Relaxed structures: Sc4InN3

In Sc4InN3, one Sc atom in 24 (3-fold site) was replaced by V, Zr or Ta. All runs used one cell of 48 atoms, in which the atoms and the lattice relaxed.

Sc4InN3 (P63/mmc), relaxed in r2SCAN+rVV10:
{"group": "P6_3/mmc", "cell": {"a": 3.218, "c": 25.108}, "sites": [["In", "2c", "1/3", "2/3", 0.25], ["N", "2a", 0, 0, 0], ["N", "4f", "1/3", "2/3", 0.605], ["Sc", "4e", 0, 0, 0.1498], ["Sc", "4f", "1/3", "2/3", 0.0499]]}

V substituting for Sc (3-fold site) in Sc4InN3 (P63/mmc), 1 in 24, relaxed in r2SCAN:
{"group": "P31m", "cell": {"a": 5.567, "c": 25.03}, "sites": [["In", "3c", 0, 0.3181, 0.247], ["In", "3c", 0, 0.6664, 0.7504], ["N", "1a", 0, 0, 0.0014], ["N", "1a", 0, 0, 0.4984], ["N", "2b", "1/3", "2/3", 0.0014], ["N", "2b", "1/3", "2/3", 0.4984], ["N", "3c", 0, 0.3331, 0.8961], ["N", "3c", 0, 0.3334, 0.6041], ["N", "3c", 0, 0.6653, 0.3927], ["N", "3c", 0, 0.6778, 0.1074], ["Sc", "1a", 0, 0, 0.3491], ["Sc", "1a", 0, 0, 0.6492], ["Sc", "1a", 0, 0, 0.8519], ["Sc", "2b", "1/3", "2/3", 0.1519], ["Sc", "2b", "1/3", "2/3", 0.3471], ["Sc", "2b", "1/3", "2/3", 0.6491], ["Sc", "2b", "1/3", "2/3", 0.852], ["Sc", "3c", 0, 0.3326, 0.0534], ["Sc", "3c", 0, 0.3341, 0.4483], ["Sc", "3c", 0, 0.6662, 0.9531], ["Sc", "3c", 0, 0.6669, 0.5487], ["V", "1a", 0, 0, 0.1463]]}

V substituting for Sc (3-fold site) in Sc4InN3 (P63/mmc), 1 in 24, relaxed in PBEsol:
{"group": "P31m", "cell": {"a": 5.523, "c": 24.884}, "sites": [["In", "3c", 0, 0.318, 0.2469], ["In", "3c", 0, 0.6665, 0.7504], ["N", "1a", 0, 0, 0.0017], ["N", "1a", 0, 0, 0.4982], ["N", "2b", "1/3", "2/3", 0.0018], ["N", "2b", "1/3", "2/3", 0.4982], ["N", "3c", 0, 0.3331, 0.8964], ["N", "3c", 0, 0.3334, 0.604], ["N", "3c", 0, 0.6652, 0.3924], ["N", "3c", 0, 0.6789, 0.1079], ["Sc", "1a", 0, 0, 0.3493], ["Sc", "1a", 0, 0, 0.6484], ["Sc", "1a", 0, 0, 0.8526], ["Sc", "2b", "1/3", "2/3", 0.1518], ["Sc", "2b", "1/3", "2/3", 0.3473], ["Sc", "2b", "1/3", "2/3", 0.6484], ["Sc", "2b", "1/3", "2/3", 0.8527], ["Sc", "3c", 0, 0.333, 0.0532], ["Sc", "3c", 0, 0.3341, 0.4482], ["Sc", "3c", 0, 0.6664, 0.9534], ["Sc", "3c", 0, 0.6668, 0.5482], ["V", "1a", 0, 0, 0.1456]]}

V substituting for Sc (3-fold site) in Sc4InN3 (P63/mmc), 1 in 24, relaxed in r2SCAN+rVV10:
{"group": "P31m", "cell": {"a": 5.554, "c": 24.956}, "sites": [["In", "3c", 0, 0.3179, 0.247], ["In", "3c", 0, 0.6664, 0.7504], ["N", "1a", 0, 0, 0.0014], ["N", "1a", 0, 0, 0.4984], ["N", "2b", "1/3", "2/3", 0.0014], ["N", "2b", "1/3", "2/3", 0.4984], ["N", "3c", 0, 0.3331, 0.8961], ["N", "3c", 0, 0.3334, 0.6042], ["N", "3c", 0, 0.6652, 0.3926], ["N", "3c", 0, 0.6777, 0.1075], ["Sc", "1a", 0, 0, 0.3489], ["Sc", "1a", 0, 0, 0.6494], ["Sc", "1a", 0, 0, 0.8517], ["Sc", "2b", "1/3", "2/3", 0.1521], ["Sc", "2b", "1/3", "2/3", 0.3468], ["Sc", "2b", "1/3", "2/3", 0.6494], ["Sc", "2b", "1/3", "2/3", 0.8518], ["Sc", "3c", 0, 0.3327, 0.0535], ["Sc", "3c", 0, 0.3341, 0.4482], ["Sc", "3c", 0, 0.6663, 0.953], ["Sc", "3c", 0, 0.6669, 0.5488], ["V", "1a", 0, 0, 0.1465]]}

Zr substituting for Sc (3-fold site) in Sc4InN3 (P63/mmc), 1 in 24, relaxed in r2SCAN:
{"group": "P31m", "cell": {"a": 5.594, "c": 25.154}, "sites": [["In", "3c", 0, 0.3319, 0.2502], ["In", "3c", 0, 0.6667, 0.75], ["N", "1a", 0, 0, 0.4998], ["N", "1a", 0, 0, 0.9996], ["N", "2b", "1/3", "2/3", 0.4998], ["N", "2b", "1/3", "2/3", 0.9997], ["N", "3c", 0, 0.3332, 0.8949], ["N", "3c", 0, 0.3333, 0.6048], ["N", "3c", 0, 0.6666, 0.3948], ["N", "3c", 0, 0.6683, 0.1049], ["Sc", "1a", 0, 0, 0.3503], ["Sc", "1a", 0, 0, 0.6494], ["Sc", "1a", 0, 0, 0.8507], ["Sc", "2b", "1/3", "2/3", 0.1503], ["Sc", "2b", "1/3", "2/3", 0.3501], ["Sc", "2b", "1/3", "2/3", 0.6494], ["Sc", "2b", "1/3", "2/3", 0.8507], ["Sc", "3c", 0, 0.3334, 0.45], ["Sc", "3c", 0, 0.3341, 0.0501], ["Sc", "3c", 0, 0.6667, 0.5497], ["Sc", "3c", 0, 0.6669, 0.9507], ["Zr", "1a", 0, 0, 0.1504]]}

Zr substituting for Sc (3-fold site) in Sc4InN3 (P63/mmc), 1 in 24, relaxed in PBEsol:
{"group": "P31m", "cell": {"a": 5.548, "c": 25.028}, "sites": [["In", "3c", 0, 0.331, 0.2501], ["In", "3c", 0, 0.6667, 0.75], ["N", "1a", 0, 0, 0.4997], ["N", "1a", 0, 0, 0.9997], ["N", "2b", "1/3", "2/3", 0.4997], ["N", "2b", "1/3", "2/3", 0.9998], ["N", "3c", 0, 0.3332, 0.895], ["N", "3c", 0, 0.3333, 0.6047], ["N", "3c", 0, 0.6665, 0.3947], ["N", "3c", 0, 0.6678, 0.1049], ["Sc", "1a", 0, 0, 0.3509], ["Sc", "1a", 0, 0, 0.6487], ["Sc", "1a", 0, 0, 0.8515], ["Sc", "2b", "1/3", "2/3", 0.1498], ["Sc", "2b", "1/3", "2/3", 0.3506], ["Sc", "2b", "1/3", "2/3", 0.6487], ["Sc", "2b", "1/3", "2/3", 0.8515], ["Sc", "3c", 0, 0.3334, 0.4501], ["Sc", "3c", 0, 0.3341, 0.05], ["Sc", "3c", 0, 0.6667, 0.5493], ["Sc", "3c", 0, 0.6668, 0.9511], ["Zr", "1a", 0, 0, 0.1498]]}

Zr substituting for Sc (3-fold site) in Sc4InN3 (P63/mmc), 1 in 24, relaxed in r2SCAN+rVV10:
{"group": "P31m", "cell": {"a": 5.58, "c": 25.083}, "sites": [["In", "3c", 0, 0.3323, 0.2502], ["In", "3c", 0, 0.6666, 0.75], ["N", "1a", 0, 0, 0.4998], ["N", "1a", 0, 0, 0.9996], ["N", "2b", "1/3", "2/3", 0.4998], ["N", "2b", "1/3", "2/3", 0.9997], ["N", "3c", 0, 0.3332, 0.8948], ["N", "3c", 0, 0.3333, 0.6048], ["N", "3c", 0, 0.6666, 0.3947], ["N", "3c", 0, 0.6682, 0.1049], ["Sc", "1a", 0, 0, 0.3501], ["Sc", "1a", 0, 0, 0.6496], ["Sc", "1a", 0, 0, 0.8505], ["Sc", "2b", "1/3", "2/3", 0.1505], ["Sc", "2b", "1/3", "2/3", 0.3499], ["Sc", "2b", "1/3", "2/3", 0.6496], ["Sc", "2b", "1/3", "2/3", 0.8505], ["Sc", "3c", 0, 0.3334, 0.4499], ["Sc", "3c", 0, 0.3341, 0.0502], ["Sc", "3c", 0, 0.6667, 0.5498], ["Sc", "3c", 0, 0.6668, 0.9506], ["Zr", "1a", 0, 0, 0.1507]]}

Ta substituting for Sc (3-fold site) in Sc4InN3 (P63/mmc), 1 in 24, relaxed in r2SCAN:
{"group": "P31m", "cell": {"a": 5.581, "c": 25.059}, "sites": [["In", "3c", 0, 0.323, 0.2484], ["In", "3c", 0, 0.6663, 0.7502], ["N", "1a", 0, 0, 0.0006], ["N", "1a", 0, 0, 0.4988], ["N", "2b", "1/3", "2/3", 0.0008], ["N", "2b", "1/3", "2/3", 0.4987], ["N", "3c", 0, 0.3331, 0.8956], ["N", "3c", 0, 0.3333, 0.6042], ["N", "3c", 0, 0.6657, 0.3932], ["N", "3c", 0, 0.6763, 0.1066], ["Sc", "1a", 0, 0, 0.3496], ["Sc", "1a", 0, 0, 0.6492], ["Sc", "1a", 0, 0, 0.8515], ["Sc", "2b", "1/3", "2/3", 0.152], ["Sc", "2b", "1/3", "2/3", 0.3479], ["Sc", "2b", "1/3", "2/3", 0.6491], ["Sc", "2b", "1/3", "2/3", 0.8516], ["Sc", "3c", 0, 0.334, 0.4488], ["Sc", "3c", 0, 0.3347, 0.0521], ["Sc", "3c", 0, 0.6668, 0.9523], ["Sc", "3c", 0, 0.6668, 0.5489], ["Ta", "1a", 0, 0, 0.149]]}

Ta substituting for Sc (3-fold site) in Sc4InN3 (P63/mmc), 1 in 24, relaxed in PBEsol:
{"group": "P31m", "cell": {"a": 5.538, "c": 24.918}, "sites": [["In", "3c", 0, 0.3231, 0.2484], ["In", "3c", 0, 0.6665, 0.7502], ["N", "1a", 0, 0, 0.0009], ["N", "1a", 0, 0, 0.4986], ["N", "2b", "1/3", "2/3", 0.001], ["N", "2b", "1/3", "2/3", 0.4986], ["N", "3c", 0, 0.3331, 0.8958], ["N", "3c", 0, 0.3333, 0.6041], ["N", "3c", 0, 0.6657, 0.3931], ["N", "3c", 0, 0.6755, 0.1068], ["Sc", "1a", 0, 0, 0.3498], ["Sc", "1a", 0, 0, 0.6484], ["Sc", "1a", 0, 0, 0.8522], ["Sc", "2b", "1/3", "2/3", 0.1518], ["Sc", "2b", "1/3", "2/3", 0.3483], ["Sc", "2b", "1/3", "2/3", 0.6484], ["Sc", "2b", "1/3", "2/3", 0.8523], ["Sc", "3c", 0, 0.3339, 0.4488], ["Sc", "3c", 0, 0.3348, 0.0519], ["Sc", "3c", 0, 0.6668, 0.9526], ["Sc", "3c", 0, 0.6668, 0.5485], ["Ta", "1a", 0, 0, 0.1486]]}

Ta substituting for Sc (3-fold site) in Sc4InN3 (P63/mmc), 1 in 24, relaxed in r2SCAN+rVV10:
{"group": "P31m", "cell": {"a": 5.567, "c": 24.988}, "sites": [["In", "3c", 0, 0.323, 0.2484], ["In", "3c", 0, 0.6663, 0.7502], ["N", "1a", 0, 0, 0.0006], ["N", "1a", 0, 0, 0.4988], ["N", "2b", "1/3", "2/3", 0.0007], ["N", "2b", "1/3", "2/3", 0.4988], ["N", "3c", 0, 0.3331, 0.8955], ["N", "3c", 0, 0.3333, 0.6043], ["N", "3c", 0, 0.6656, 0.3932], ["N", "3c", 0, 0.676, 0.1066], ["Sc", "1a", 0, 0, 0.3494], ["Sc", "1a", 0, 0, 0.6494], ["Sc", "1a", 0, 0, 0.8512], ["Sc", "2b", "1/3", "2/3", 0.1522], ["Sc", "2b", "1/3", "2/3", 0.3478], ["Sc", "2b", "1/3", "2/3", 0.6494], ["Sc", "2b", "1/3", "2/3", 0.8513], ["Sc", "3c", 0, 0.334, 0.4487], ["Sc", "3c", 0, 0.3348, 0.0521], ["Sc", "3c", 0, 0.6668, 0.9522], ["Sc", "3c", 0, 0.6668, 0.549], ["Ta", "1a", 0, 0, 0.1492]]}
